Relaxed structures: Zn5S3Te2

One point defect at a time was put into Zn5S3Te2: Te-on-S antisite (site 1 of 3); Te-on-Zn antisite (site 2 of 5); Te vacancy (site 2 of 2). The perfect cell has 30 atoms. Its lattice was held, and the atoms relaxed.

Zn5S3Te2 (Cm), relaxed in HSE06:
{"group": "Cm", "cell": {"a": 7.001, "b": 4.042, "c": 16.707, "beta": 98.03}, "sites": [["S", "2a", 0.0553, 0.5, 0.6658], ["S", "2a", 0.3444, 0, 0.0333], ["S", "2a", 0.4498, 0.5, 0.8496], ["Te", "2a", 0.1547, 0, 0.4639], ["Te", "2a", 0.2466, 0.5, 0.2401], ["Zn", "2a", 0.1026, 0.5, 0.808], ["Zn", "2a", 0.2081, 0, 0.6242], ["Zn", "2a", 0.2997, 0.5, 0.3987], ["Zn", "2a", 0.3914, 0, 0.1744], ["Zn", "2a", 0.4973, 0.5, 0.9918]]}

Zn5S3Te2 (Cm), relaxed in PBEsol:
{"group": "Cm", "cell": {"a": 6.916, "b": 3.993, "c": 16.478, "beta": 98.04}, "sites": [["S", "2a", 0.0553, 0.5, 0.6659], ["S", "2a", 0.3443, 0, 0.0328], ["S", "2a", 0.4497, 0.5, 0.8494], ["Te", "2a", 0.1549, 0, 0.4642], ["Te", "2a", 0.2465, 0.5, 0.2401], ["Zn", "2a", 0.1028, 0.5, 0.8084], ["Zn", "2a", 0.2082, 0, 0.6248], ["Zn", "2a", 0.2997, 0.5, 0.3986], ["Zn", "2a", 0.3911, 0, 0.1739], ["Zn", "2a", 0.4974, 0.5, 0.992]]}

Zn5S3Te2 (Cm), relaxed in r2SCAN:
{"group": "Cm", "cell": {"a": 6.966, "b": 4.022, "c": 16.592, "beta": 98.04}, "sites": [["S", "2a", 0.0553, 0.5, 0.666], ["S", "2a", 0.3444, 0, 0.0331], ["S", "2a", 0.4498, 0.5, 0.8496], ["Te", "2a", 0.1548, 0, 0.4639], ["Te", "2a", 0.2465, 0.5, 0.2399], ["Zn", "2a", 0.1027, 0.5, 0.8083], ["Zn", "2a", 0.2082, 0, 0.6245], ["Zn", "2a", 0.2997, 0.5, 0.3986], ["Zn", "2a", 0.3913, 0, 0.1742], ["Zn", "2a", 0.4973, 0.5, 0.9919]]}

A neutral Te-on-S antisite (site 1 of 3) in Zn5S3Te2 (Cm), 30-atom cell, relaxed in HSE06:
30
Lattice="-6.063 -3.5005 0 0 -7.001 0 -2.021 1.1668 16.5434" pbc="T T T"
Zn -6.064 -3.501 0.107
Zn -2.021 -3.5 0.107
Te -4.042 -7.001 2.51
S -6.063 -3.501 2.476
S -2.021 -3.5 2.476
Zn -6.23 -8.265 3.255
Zn -4.041 -4.474 3.255
Zn -1.854 -1.263 3.255
S -6.092 -8.186 5.594
S -4.041 -4.633 5.594
S -1.992 -1.184 5.594
Zn -6.052 -5.841 6.256
Zn -2.032 -5.84 6.261
Zn -4.042 -2.321 6.261
Te -6.055 -5.839 8.886
Te -2.032 -5.839 8.895
Te -4.043 -2.322 8.895
Zn -6.064 -3.503 9.934
Zn -2.019 -3.498 9.934
Zn -4.046 -6.999 9.969
Te -6.062 -3.516 12.543
Te -2.007 -3.493 12.543
Te -4.054 -6.994 12.566
Zn -6.068 -8.195 13.614
Zn -4.021 -4.65 13.614
Zn -2.035 -1.159 13.613
S -6.065 -8.197 15.934
S -4.017 -4.651 15.934
S -2.045 -1.153 15.934
Zn -6.063 -5.834 16.476

A neutral Te-on-S antisite (site 1 of 3) in Zn5S3Te2 (Cm), 30-atom cell, relaxed in PBEsol:
30
Lattice="-5.9895 -3.4581 0 0 -6.9161 0 -1.9965 1.1527 16.3161" pbc="T T T"
Zn -5.991 -3.458 0.103
Zn -1.997 -3.457 0.103
S -5.989 -3.459 2.443
S -1.996 -3.458 2.443
Te -3.993 -6.916 2.482
Zn -6.159 -8.168 3.206
Zn -3.992 -4.414 3.206
Zn -1.827 -1.251 3.207
S -6.019 -8.087 5.517
S -3.992 -4.576 5.517
S -1.968 -1.169 5.518
Zn -5.975 -5.772 6.158
Zn -2.01 -5.772 6.165
Zn -3.993 -2.289 6.165
Te -5.98 -5.769 8.757
Te -2.01 -5.769 8.767
Te -3.995 -2.291 8.767
Zn -3.998 -6.913 9.84
Zn -5.991 -3.461 9.797
Zn -1.995 -3.455 9.797
Te -4.006 -6.909 12.4
Te -5.988 -3.475 12.368
Te -1.981 -3.451 12.368
Zn -5.995 -8.098 13.435
Zn -3.97 -4.591 13.435
Zn -2.008 -1.146 13.435
S -5.992 -8.098 15.725
S -3.969 -4.594 15.725
S -2.02 -1.139 15.726
Zn -5.989 -5.764 16.245

A neutral Te-on-S antisite (site 1 of 3) in Zn5S3Te2 (Cm), 30-atom cell, relaxed in r2SCAN:
30
Lattice="-6.0324 -3.4828 0 0 -6.9657 0 -2.0108 1.1609 16.4289" pbc="T T T"
Zn -6.033 -3.483 0.105
Zn -2.011 -3.482 0.105
Te -4.021 -6.966 2.494
S -6.032 -3.483 2.46
S -2.01 -3.482 2.46
Zn -6.201 -8.225 3.229
Zn -4.021 -4.449 3.229
Zn -1.843 -1.258 3.229
S -6.063 -8.145 5.554
S -4.021 -4.608 5.554
S -1.981 -1.178 5.555
Zn -6.019 -5.812 6.208
Zn -2.023 -5.812 6.214
Zn -4.021 -2.308 6.214
Te -6.024 -5.81 8.824
Te -2.022 -5.81 8.834
Te -4.023 -2.309 8.834
Zn -4.026 -6.963 9.903
Zn -6.034 -3.485 9.866
Zn -2.009 -3.481 9.866
Te -4.033 -6.959 12.484
Te -6.031 -3.498 12.458
Te -1.997 -3.476 12.458
Zn -6.038 -8.154 13.522
Zn -4.001 -4.626 13.522
Zn -2.023 -1.154 13.522
S -6.034 -8.157 15.827
S -3.996 -4.627 15.827
S -2.035 -1.147 15.827
Zn -6.032 -5.805 16.358

A neutral Te-on-Zn antisite (site 2 of 5) in Zn5S3Te2 (Cm), 30-atom cell, relaxed in HSE06:
30
Lattice="-6.063 -3.5005 0 0 -7.001 0 -2.021 1.1668 16.5434" pbc="T T T"
Zn -4.049 -6.962 0.048
Zn -0.037 -7.015 0.048
Zn -2.076 -3.469 0.151
S -3.692 -6.811 2.38
S -6.052 -3.899 2.38
S -2.22 -3.386 2.423
Zn -3.969 -4.618 3.187
Zn -2.027 -1.255 3.187
Te -5.383 -8.56 3.356
S -4.108 -4.653 5.546
S -2.066 -1.117 5.546
S -6.157 -8.114 5.746
Zn -4.039 -2.335 6.223
Zn -2.165 -5.835 6.271
Zn -6.134 -5.71 6.271
Te -6.082 -5.817 8.897
Te -2.046 -5.826 8.897
Te -4.064 -2.321 8.877
Zn -2.051 -3.483 9.94
Zn -4.064 -6.998 9.966
Zn -6.077 -3.483 9.966
Te -2.046 -3.486 12.535
Te -4.072 -6.986 12.573
Te -6.091 -3.482 12.573
Zn -6.105 -8.144 13.641
Zn -4.057 -4.641 13.631
Zn -2.051 -1.167 13.631
S -4.044 -4.636 15.948
S -2.049 -1.181 15.948
S -6.127 -8.131 15.958

A neutral Te-on-Zn antisite (site 2 of 5) in Zn5S3Te2 (Cm), 30-atom cell, relaxed in PBEsol:
30
Lattice="-5.9895 -3.4581 0 0 -6.9161 0 -1.9965 1.1527 16.3161" pbc="T T T"
Zn -3.997 -6.883 0.039
Zn -0.031 -0.013 0.039
Zn -2.039 -3.433 0.163
S -3.609 -6.728 2.333
S -5.961 -3.885 2.333
S -2.136 -3.378 2.427
Zn -3.904 -4.575 3.152
Zn -1.983 -1.247 3.152
Te -5.302 -8.466 3.31
S -4.089 -4.594 5.469
S -2.059 -1.078 5.469
S -6.144 -7.98 5.697
Zn -4.038 -2.279 6.053
Zn -2.168 -5.743 6.189
Zn -6.093 -5.625 6.189
Te -4.019 -2.29 8.705
Te -2.027 -5.755 8.783
Te -6.012 -5.741 8.783
Zn -4.021 -6.931 9.827
Zn -5.991 -3.426 9.827
Zn -2.043 -3.431 9.797
Te -4.019 -6.905 12.401
Te -6.012 -3.441 12.401
Te -2.014 -3.448 12.361
Zn -4 -4.586 13.449
Zn -2.021 -1.159 13.449
Zn -6.023 -8.049 13.467
S -3.987 -4.579 15.74
S -2.021 -1.173 15.74
S -6.037 -8.041 15.759

A neutral Te-on-Zn antisite (site 2 of 5) in Zn5S3Te2 (Cm), 30-atom cell, relaxed in r2SCAN:
30
Lattice="-6.0324 -3.4828 0 0 -6.9657 0 -2.0108 1.1609 16.4289" pbc="T T T"
Zn -4.021 -6.929 0.042
Zn -0.031 -0.019 0.042
Zn -2.055 -3.457 0.155
S -3.642 -6.771 2.352
S -6.011 -3.909 2.352
S -2.194 -3.377 2.42
Zn -3.939 -4.606 3.168
Zn -2.002 -1.251 3.168
Te -5.349 -8.521 3.324
S -4.103 -4.628 5.506
S -2.065 -1.099 5.506
S -6.16 -8.053 5.722
Zn -4.044 -2.309 6.148
Zn -2.172 -5.797 6.232
Zn -6.12 -5.669 6.232
Te -6.058 -5.782 8.843
Te -2.043 -5.794 8.843
Te -4.05 -2.306 8.801
Zn -4.052 -6.967 9.898
Zn -6.046 -3.456 9.898
Zn -2.051 -3.46 9.869
Te -4.049 -6.954 12.49
Te -6.056 -3.465 12.49
Te -2.031 -3.471 12.45
Zn -4.031 -4.619 13.536
Zn -2.036 -1.165 13.536
Zn -6.07 -8.105 13.553
S -4.013 -4.613 15.84
S -2.033 -1.183 15.84
S -6.088 -8.095 15.857

A neutral Te vacancy (site 2 of 2) in Zn5S3Te2 (Cm), 30-atom cell, relaxed in HSE06:
29
Lattice="-6.063 -3.5005 0 0 -7.001 0 -2.021 1.1668 16.5434" pbc="T T T"
Zn -4.04 -7.002 0.095
Zn -6.067 -3.502 0.102
Zn -2.021 -3.497 0.102
S -4.05 -6.996 2.476
S -6.054 -3.496 2.487
S -2.021 -3.51 2.487
Zn -2.025 -1.165 3.144
Zn -6.059 -8.166 3.16
Zn -4.042 -4.672 3.16
S -6.048 -8.159 5.545
S -4.042 -4.684 5.545
S -2.037 -1.158 5.533
Zn -6.092 -5.818 6.215
Zn -1.994 -5.82 6.216
Zn -4.041 -2.364 6.216
Te -6.176 -5.769 8.912
Te -1.909 -5.77 8.914
Te -4.042 -2.463 8.914
Zn -4.043 -7.001 9.345
Zn -6.063 -3.501 10.196
Zn -2.021 -3.5 10.196
Te -6.062 -3.502 12.775
Te -2.019 -3.501 12.775
Zn -5.515 -7.854 13.596
Zn -4.04 -5.299 13.596
Zn -2.569 -0.85 13.597
S -6.031 -8.15 15.956
S -4.042 -4.704 15.956
S -2.055 -1.147 15.957

A neutral Te vacancy (site 2 of 2) in Zn5S3Te2 (Cm), 30-atom cell, relaxed in PBEsol:
29
Lattice="-5.9895 -3.4581 0 0 -6.9161 0 -1.9965 1.1527 16.3161" pbc="T T T"
Zn -3.994 -6.916 0.084
Zn -5.99 -3.458 0.092
Zn -1.997 -3.458 0.092
S -4.002 -6.911 2.437
S -5.979 -3.452 2.448
S -1.996 -3.47 2.448
Zn -5.985 -8.067 3.113
Zn -3.992 -4.616 3.113
Zn -2 -1.151 3.092
S -5.976 -8.06 5.47
S -3.994 -4.627 5.47
S -2.013 -1.143 5.455
Zn -1.974 -5.751 6.133
Zn -6.016 -5.748 6.13
Zn -3.992 -2.331 6.133
Te -6.111 -5.693 8.794
Te -1.877 -5.694 8.797
Te -3.993 -2.443 8.797
Zn -3.995 -6.915 9.221
Zn -5.99 -3.458 10.075
Zn -1.996 -3.458 10.075
Te -5.987 -3.46 12.628
Te -1.994 -3.459 12.628
Zn -5.408 -7.736 13.399
Zn -3.99 -5.28 13.399
Zn -2.575 -0.818 13.4
S -5.957 -8.051 15.727
S -3.992 -4.648 15.727
S -2.031 -1.133 15.729

A neutral Te vacancy (site 2 of 2) in Zn5S3Te2 (Cm), 30-atom cell, relaxed in r2SCAN:
29
Lattice="-6.0324 -3.4828 0 0 -6.9657 0 -2.0108 1.1609 16.4289" pbc="T T T"
Zn -4.022 -6.966 0.091
Zn -6.033 -3.483 0.098
Zn -2.011 -3.482 0.098
S -4.031 -6.961 2.458
S -6.022 -3.477 2.468
S -2.011 -3.494 2.468
Zn -6.028 -8.125 3.136
Zn -4.021 -4.649 3.136
Zn -2.014 -1.159 3.117
S -6.019 -8.118 5.507
S -4.022 -4.659 5.507
S -2.026 -1.152 5.493
Zn -6.059 -5.789 6.173
Zn -1.987 -5.792 6.175
Zn -4.021 -2.349 6.175
Te -6.143 -5.741 8.857
Te -1.902 -5.742 8.859
Te -4.021 -2.448 8.859
Zn -4.023 -6.965 9.29
Zn -6.032 -3.483 10.129
Zn -2.011 -3.483 10.129
Te -6.031 -3.484 12.694
Te -2.009 -3.483 12.694
Zn -5.457 -7.797 13.496
Zn -4.019 -5.307 13.496
Zn -2.585 -0.829 13.497
S -5.998 -8.107 15.842
S -4.021 -4.683 15.842
S -2.047 -1.14 15.843
